Monoclinic Pt2Co3Ni3 from first principles

This crystal was derived from PtNi3 (Cmmm; itself made from Ni by substitution) by replacing 50% of the Ni by Co in an ordered pattern.

Method
We optimised the atoms and lattice with plane-wave PBEsol in our DFT code, keeping the symmetry. We then ran r2SCAN (VASP) on the result. For comparison we relaxed it with the machine-learned potential MACE-MPA-0.

Computing times, on virtual CPUs of a shared Intel Xeon (Granite Rapids) server
Method | k-points | One run
PBEsol (our DFT code) | 9×9×9 | 1.9 min on 8 CPUs
r2SCAN (VASP) | 9×9×9 | not given
MACE-MPA-0 | n/a | under 1 s on 1 CPU
One run is the wall time to compute the 8-atom cell from scratch, at fixed geometry with those k-points, plus any analysis of its bands, orbitals and charges, which differs between methods.

The density of states is a broadened average over interpolated bands, and can be 20% or more from the value at the Fermi level itself. Bulk Pt2Co3Ni3 was computed with parallel spins. At its relaxed geometry under PBEsol, the lower of two antiparallel starts ends about 70 meV per magnetic atom higher, and no other order was tried.

Structure
The crystal is monoclinic (C2/m). Its primitive cell in extended XYZ format, in Å:
8
Lattice="-2.5395 3.5908 -2.5912 2.5395 -3.5908 -2.5912 -2.532 -3.5855 2.5912" pbc="T T T"
Ni 0 0 0
Ni 0 0 -2.591
Ni 1.27 -1.795 -1.296
Co -1.266 -1.793 -1.296
Co -1.266 -1.793 1.296
Co -1.27 1.795 -1.296
Pt -2.536 0.003 0
Pt 0.004 -3.588 0

Properties
Property | Method and value
Formation energy (eV/atom) | PBEsol gives −0.016, MACE-MPA-0 gives −0.026
Spin moment per atom (μB) | PBEsol gives 0.98, r2SCAN gives 1.09
Volume per atom (Å³) | PBEsol gives 11.79, MACE-MPA-0 gives 12.39
Bulk modulus (GPa) | MACE-MPA-0 gives 220
Density of states within 0.4 eV of E_F (states/eV per atom) | PBEsol gives 1.26, r2SCAN gives 0.90

It has no band gap in PBEsol, and the states at the Fermi level are mainly Co d and Ni d.

Stability
At 0 K, MACE-MPA-0 finds no imaginary vibration in a supercell of 64 atoms.